Relaxed structures: CdZn5S2Se4

One point defect at a time was put into CdZn5S2Se4: S vacancy (next to 3 Cd and 1 Zn); Cd-on-Zn antisite (site 4 of 5). The perfect cell has 36 atoms. Its lattice was held, and the atoms relaxed.

CdZn5S2Se4 (P3m1), relaxed in HSE06 (VASP):
{"group": "P3m1", "cell": {"a": 4.014, "c": 19.733}, "sites": [["Cd", "1b", "1/3", "2/3", 0.3287], ["S", "1b", "1/3", "2/3", 0.9588], ["S", "1c", "2/3", "1/3", 0.2798], ["Se", "1a", 0, 0, 0.119], ["Se", "1a", 0, 0, 0.6303], ["Se", "1b", "1/3", "2/3", 0.463], ["Se", "1c", "2/3", "1/3", 0.7973], ["Zn", "1a", 0, 0, 0.5055], ["Zn", "1a", 0, 0, 0.9941], ["Zn", "1b", "1/3", "2/3", 0.8398], ["Zn", "1c", "2/3", "1/3", 0.1613], ["Zn", "1c", "2/3", "1/3", 0.6725]]}

CdZn5S2Se4 (P3m1), relaxed in LDA (SIESTA):
{"group": "P3m1", "cell": {"a": 3.956, "c": 19.432}, "sites": [["Cd", "1b", "1/3", "2/3", 0.3281], ["S", "1b", "1/3", "2/3", 0.9596], ["S", "1c", "2/3", "1/3", 0.28], ["Se", "1a", 0, 0, 0.1189], ["Se", "1a", 0, 0, 0.6301], ["Se", "1b", "1/3", "2/3", 0.4621], ["Se", "1c", "2/3", "1/3", 0.7978], ["Zn", "1a", 0, 0, 0.505], ["Zn", "1a", 0, 0, 0.9932], ["Zn", "1b", "1/3", "2/3", 0.8409], ["Zn", "1c", "2/3", "1/3", 0.1616], ["Zn", "1c", "2/3", "1/3", 0.6727]]}

A neutral S vacancy (next to 3 Cd and 1 Zn) in CdZn5S2Se4 (P3m1), 36-atom cell, relaxed in HSE06 (VASP):
{"group": "P31m", "cell": {"a": 6.952, "c": 19.733}, "sites": [["Cd", "3c", 0, 0.7343, 0.677], ["S", "2b", "1/3", "2/3", 0.7123], ["S", "3c", 0, 0.6676, 0.0391], ["Se", "1a", 0, 0, 0.2026], ["Se", "2b", "1/3", "2/3", 0.2022], ["Se", "3c", 0, 0.3341, 0.3712], ["Se", "3c", 0, 0.3386, 0.8771], ["Se", "3c", 0, 0.6681, 0.5405], ["Zn", "1a", 0, 0, 0.3295], ["Zn", "1a", 0, 0, 0.8523], ["Zn", "2b", "1/3", "2/3", 0.3288], ["Zn", "2b", "1/3", "2/3", 0.8283], ["Zn", "3c", 0, 0.3323, 0.4979], ["Zn", "3c", 0, 0.3352, 0.0043], ["Zn", "3c", 0, 0.667, 0.16]]}

A neutral S vacancy (next to 3 Cd and 1 Zn) in CdZn5S2Se4 (P3m1), 36-atom cell, relaxed in PBEsol (GPAW):
{"group": "P31m", "cell": {"a": 6.874, "c": 19.504}, "sites": [["Cd", "3c", 0, 0.7374, 0.68], ["S", "2b", "1/3", "2/3", 0.7121], ["S", "3c", 0, 0.6663, 0.0382], ["Se", "1a", 0, 0, 0.2029], ["Se", "2b", "1/3", "2/3", 0.2024], ["Se", "3c", 0, 0.3344, 0.3726], ["Se", "3c", 0, 0.3354, 0.8755], ["Se", "3c", 0, 0.6689, 0.5431], ["Zn", "1a", 0, 0, 0.33], ["Zn", "1a", 0, 0, 0.8394], ["Zn", "2b", "1/3", "2/3", 0.3291], ["Zn", "2b", "1/3", "2/3", 0.8289], ["Zn", "3c", 0, 0.3326, 0.4994], ["Zn", "3c", 0, 0.3327, 0.0028], ["Zn", "3c", 0, 0.6669, 0.159]]}

A neutral S vacancy (next to 3 Cd and 1 Zn) in CdZn5S2Se4 (P3m1), 36-atom cell, relaxed in r2SCAN (VASP):
{"group": "P31m", "cell": {"a": 6.917, "c": 19.644}, "sites": [["Cd", "3c", 0, 0.7394, 0.6777], ["S", "2b", "1/3", "2/3", 0.7123], ["S", "3c", 0, 0.6672, 0.0391], ["Se", "1a", 0, 0, 0.2026], ["Se", "2b", "1/3", "2/3", 0.2021], ["Se", "3c", 0, 0.3342, 0.3712], ["Se", "3c", 0, 0.3385, 0.877], ["Se", "3c", 0, 0.6682, 0.5405], ["Zn", "1a", 0, 0, 0.3295], ["Zn", "1a", 0, 0, 0.8519], ["Zn", "2b", "1/3", "2/3", 0.3288], ["Zn", "2b", "1/3", "2/3", 0.8282], ["Zn", "3c", 0, 0.3326, 0.4979], ["Zn", "3c", 0, 0.3343, 0.0043], ["Zn", "3c", 0, 0.667, 0.1598]]}

A neutral S vacancy (next to 3 Cd and 1 Zn) in CdZn5S2Se4 (P3m1), 36-atom cell, relaxed in LDA (SIESTA):
{"group": "P31m", "cell": {"a": 6.852, "c": 19.432}, "sites": [["Cd", "3c", 0, 0.7356, 0.6847], ["S", "2b", "1/3", "2/3", 0.7127], ["S", "3c", 0, 0.6638, 0.0363], ["Se", "1a", 0, 0, 0.2027], ["Se", "2b", "1/3", "2/3", 0.2025], ["Se", "3c", 0, 0.3248, 0.8724], ["Se", "3c", 0, 0.3345, 0.375], ["Se", "3c", 0, 0.6695, 0.5478], ["Zn", "1a", 0, 0, 0.3305], ["Zn", "1a", 0, 0, 0.8163], ["Zn", "2b", "1/3", "2/3", 0.3297], ["Zn", "2b", "1/3", "2/3", 0.8307], ["Zn", "3c", 0, 0.3284, 0.0004], ["Zn", "3c", 0, 0.332, 0.5025], ["Zn", "3c", 0, 0.6665, 0.157]]}

A neutral Cd-on-Zn antisite (site 4 of 5) in CdZn5S2Se4 (P3m1), 36-atom cell, relaxed in HSE06 (VASP):
{"group": "P31m", "cell": {"a": 6.952, "c": 19.733}, "sites": [["Cd", "1a", 0, 0, 0.4943], ["Cd", "3c", 0, 0.3363, 0.6738], ["S", "3c", 0, 0.3332, 0.0405], ["S", "3c", 0, 0.6692, 0.722], ["Se", "1a", 0, 0, 0.362], ["Se", "1a", 0, 0, 0.8818], ["Se", "2b", "1/3", "2/3", 0.3691], ["Se", "2b", "1/3", "2/3", 0.8814], ["Se", "3c", 0, 0.3521, 0.5403], ["Se", "3c", 0, 0.6653, 0.2009], ["Zn", "1a", 0, 0, 0.0061], ["Zn", "2b", "1/3", "2/3", 0.006], ["Zn", "2b", "1/3", "2/3", 0.4939], ["Zn", "3c", 0, 0.3327, 0.159], ["Zn", "3c", 0, 0.6633, 0.3252], ["Zn", "3c", 0, 0.6671, 0.8401]]}

A neutral Cd-on-Zn antisite (site 4 of 5) in CdZn5S2Se4 (P3m1), 36-atom cell, relaxed in PBEsol (GPAW):
{"group": "P31m", "cell": {"a": 6.874, "c": 19.504}, "sites": [["Cd", "1a", 0, 0, 0.4942], ["Cd", "3c", 0, 0.336, 0.6737], ["S", "3c", 0, 0.3331, 0.0403], ["S", "3c", 0, 0.6691, 0.7222], ["Se", "1a", 0, 0, 0.3616], ["Se", "1a", 0, 0, 0.882], ["Se", "2b", "1/3", "2/3", 0.3691], ["Se", "2b", "1/3", "2/3", 0.8816], ["Se", "3c", 0, 0.3524, 0.5404], ["Se", "3c", 0, 0.6652, 0.2007], ["Zn", "1a", 0, 0, 0.0065], ["Zn", "2b", "1/3", "2/3", 0.0064], ["Zn", "2b", "1/3", "2/3", 0.4937], ["Zn", "3c", 0, 0.3325, 0.1588], ["Zn", "3c", 0, 0.663, 0.3251], ["Zn", "3c", 0, 0.6672, 0.8402]]}

A neutral Cd-on-Zn antisite (site 4 of 5) in CdZn5S2Se4 (P3m1), 36-atom cell, relaxed in r2SCAN (VASP):
{"group": "P31m", "cell": {"a": 6.917, "c": 19.644}, "sites": [["Cd", "1a", 0, 0, 0.4938], ["Cd", "3c", 0, 0.3362, 0.6736], ["S", "3c", 0, 0.3331, 0.0406], ["S", "3c", 0, 0.6692, 0.7231], ["Se", "1a", 0, 0, 0.361], ["Se", "1a", 0, 0, 0.8825], ["Se", "2b", "1/3", "2/3", 0.3685], ["Se", "2b", "1/3", "2/3", 0.8821], ["Se", "3c", 0, 0.3539, 0.5397], ["Se", "3c", 0, 0.6652, 0.2005], ["Zn", "1a", 0, 0, 0.0067], ["Zn", "2b", "1/3", "2/3", 0.0066], ["Zn", "2b", "1/3", "2/3", 0.4929], ["Zn", "3c", 0, 0.3327, 0.1588], ["Zn", "3c", 0, 0.6633, 0.3247], ["Zn", "3c", 0, 0.6671, 0.8409]]}

A neutral Cd-on-Zn antisite (site 4 of 5) in CdZn5S2Se4 (P3m1), 36-atom cell, relaxed in LDA (SIESTA):
{"group": "P31m", "cell": {"a": 6.852, "c": 19.432}, "sites": [["Cd", "1a", 0, 0, 0.4937], ["Cd", "3c", 0, 0.3358, 0.6745], ["S", "3c", 0, 0.3331, 0.0397], ["S", "3c", 0, 0.6689, 0.7218], ["Se", "1a", 0, 0, 0.3615], ["Se", "1a", 0, 0, 0.8819], ["Se", "2b", "1/3", "2/3", 0.3696], ["Se", "2b", "1/3", "2/3", 0.8816], ["Se", "3c", 0, 0.3506, 0.5411], ["Se", "3c", 0, 0.6651, 0.2004], ["Zn", "1a", 0, 0, 0.0069], ["Zn", "2b", "1/3", "2/3", 0.0069], ["Zn", "2b", "1/3", "2/3", 0.4945], ["Zn", "3c", 0, 0.3323, 0.158], ["Zn", "3c", 0, 0.6622, 0.325], ["Zn", "3c", 0, 0.6671, 0.8397]]}
